Relaxed structures: In4PAsSb2

In In4PAsSb2, every In atom was replaced by Al or Ga. Each began in the structure of In4PAsSb2, and the atoms and the lattice relaxed within its symmetry.

Ga4PAsSb2 (Ama2), held on the lattice of In4PAsSb2, relaxed in LDA (VASP):
{"group": "Ama2", "cell": {"a": 8.776, "b": 8.78, "c": 12.342}, "sites": [["As", "4a", 0, 0, 0.5018], ["Ga", "4b", 0.25, 0.0157, 0.3773], ["Ga", "4b", 0.25, 0.48, 0.3677], ["Ga", "8c", 0.0182, 0.2588, 0.1272], ["P", "4b", 0.25, 0.252, 0.2497], ["Sb", "4a", 0, 0, 0.9991], ["Sb", "4b", 0.25, 0.2468, 0.7499]]}
